Relaxed structures: Ga3B3N4P2

In Ga3B3N4P2, every P atom was replaced by As or Sb. Each began in the structure of Ga3B3N4P2, and the atoms and the lattice relaxed within its symmetry.

Ga3B3N4P2 (P3m1), unstable to distortion according to a learned potential, relaxed in rev-vdW-DF2 (Quantum ESPRESSO):
{"group": "P3m1", "cell": {"a": 2.821, "c": 20.805}, "sites": [["B", "1b", "1/3", "2/3", 0.2339], ["B", "1b", "1/3", "2/3", 0.4336], ["B", "1b", "1/3", "2/3", 0.5916], ["Ga", "1b", "1/3", "2/3", 0.1289], ["Ga", "1b", "1/3", "2/3", 0.7727], ["Ga", "1b", "1/3", "2/3", 0.9123], ["N", "1a", 0, 0, 0.4332], ["N", "1a", 0, 0, 0.7332], ["N", "1c", "2/3", "1/3", 0.5906], ["N", "1c", "2/3", "1/3", 0.8687], ["P", "1a", 0, 0, 0.023], ["P", "1c", "2/3", "1/3", 0.2784]]}

Ga3B3N4As2 (P3m1), held on the lattice of Ga3B3N4P2, relaxed in rev-vdW-DF2 (Quantum ESPRESSO):
{"group": "P3m1", "cell": {"a": 2.82, "c": 20.779}, "sites": [["As", "1a", 0, 0, 0.0152], ["As", "1c", "2/3", "1/3", 0.2981], ["B", "1b", "1/3", "2/3", 0.2369], ["B", "1b", "1/3", "2/3", 0.4485], ["B", "1b", "1/3", "2/3", 0.592], ["Ga", "1b", "1/3", "2/3", 0.1357], ["Ga", "1b", "1/3", "2/3", 0.762], ["Ga", "1b", "1/3", "2/3", 0.8983], ["N", "1a", 0, 0, 0.4473], ["N", "1a", 0, 0, 0.7217], ["N", "1c", "2/3", "1/3", 0.5906], ["N", "1c", "2/3", "1/3", 0.8537]]}
